Relaxed structures: NOF

In NOF, every F atom was replaced by Cl or Br. Each began in the structure of NOF, and the atoms and the lattice relaxed within its symmetry.

NOF (P212121), relaxed in vdW-DF3-opt2 (Quantum ESPRESSO):
{"group": "P2_12_12_1", "cell": {"a": 3.98, "b": 4.016, "c": 10.548}, "sites": [["F", "4a", 0.0421, 0.8352, 0.3821], ["N", "4a", 0.1722, 0.9749, 0.0869], ["O", "4a", 0.114, 0.0493, 0.6557]]}

NOF (P212121), relaxed in r2SCAN+D3(BJ) (our DFT code) (doubtful: it relaxed to a cell whose proportions differ from the given one's by over 8%):
{"group": "P2_12_12_1", "cell": {"a": 3.93, "b": 4.184, "c": 10.237}, "sites": [["F", "4a", 0.0048, 0.3471, 0.1226], ["N", "4a", 0.1767, 0.9892, 0.091], ["O", "4a", 0.097, 0.0454, 0.6539]]}

NOF (P212121), relaxed in HSE06+D3(BJ) (our DFT code) (doubtful: it relaxed to a cell whose proportions differ from the given one's by over 8%):
{"group": "P2_12_12_1", "cell": {"a": 4.301, "b": 4.319, "c": 10.677}, "sites": [["F", "4a", 0.0643, 0.2567, 0.1283], ["N", "4a", 0.2369, 0.0894, 0.845], ["O", "4a", 0.2108, 0.8779, 0.9027]]}

NOF (P212121), relaxed in LDA (CP2K):
{"group": "P2_12_12_1", "cell": {"a": 3.86, "b": 3.895, "c": 10.111}, "sites": [["F", "4a", 0.0431, 0.8218, 0.3837], ["N", "4a", 0.1696, 0.9666, 0.0852], ["O", "4a", 0.1115, 0.0597, 0.6582]]}

NOCl (Pnma), relaxed in r2SCAN+D3(BJ) (our DFT code):
{"group": "Pnma", "cell": {"a": 5.153, "b": 3.59, "c": 11.691}, "sites": [["Cl", "4c", 0.1395, 0.75, 0.1365], ["N", "4c", 0.1842, 0.75, 0.8241], ["O", "4c", 0.1601, 0.25, 0.3889]]}

NOCl (Pnma), relaxed in HSE06+D3(BJ) (our DFT code):
{"group": "Pnma", "cell": {"a": 5.127, "b": 3.662, "c": 12.082}, "sites": [["Cl", "4c", 0.1589, 0.75, 0.1358], ["N", "4c", 0.1578, 0.75, 0.8276], ["O", "4c", 0.186, 0.25, 0.3885]]}

NOCl (Pnma), relaxed in LDA (CP2K):
{"group": "Pnma", "cell": {"a": 5.036, "b": 3.372, "c": 11.09}, "sites": [["Cl", "4c", 0.1135, 0.75, 0.136], ["N", "4c", 0.2111, 0.75, 0.8257], ["O", "4c", 0.1288, 0.25, 0.3973]]}

NOBr (Pnma), relaxed in rVV10 (our DFT code) (doubtful):
{"group": "Pnma", "cell": {"a": 5.353, "b": 3.704, "c": 12.055}, "sites": [["Br", "4c", 0.1347, 0.75, 0.1346], ["N", "4c", 0.2047, 0.75, 0.8282], ["O", "4c", 0.1421, 0.25, 0.3928]]}

NOBr (Pnma), relaxed in vdW-DF3-opt2 (Quantum ESPRESSO):
{"group": "Pnma", "cell": {"a": 5.337, "b": 3.651, "c": 12.058}, "sites": [["Br", "4c", 0.1306, 0.75, 0.1348], ["N", "4c", 0.2016, 0.75, 0.828], ["O", "4c", 0.1435, 0.25, 0.3923]]}

NOBr (Pnma), relaxed in r2SCAN+D3(BJ) (our DFT code):
{"group": "Pnma", "cell": {"a": 5.367, "b": 3.719, "c": 12.265}, "sites": [["Br", "4c", 0.1489, 0.75, 0.1332], ["N", "4c", 0.1753, 0.75, 0.8247], ["O", "4c", 0.1687, 0.25, 0.3842]]}

NOBr (Pnma), relaxed in HSE06+D3(BJ) (our DFT code):
{"group": "Pnma", "cell": {"a": 5.359, "b": 3.762, "c": 12.56}, "sites": [["Br", "4c", 0.1626, 0.75, 0.1331], ["N", "4c", 0.1569, 0.75, 0.8282], ["O", "4c", 0.1882, 0.25, 0.3851]]}

NOBr (Pnma), relaxed in LDA (SIESTA):
{"group": "Pnma", "cell": {"a": 5.16, "b": 3.451, "c": 11.12}, "sites": [["Br", "4c", 0.0887, 0.75, 0.1371], ["N", "4c", 0.2484, 0.25, 0.3289], ["O", "4c", 0.0932, 0.25, 0.4043]]}
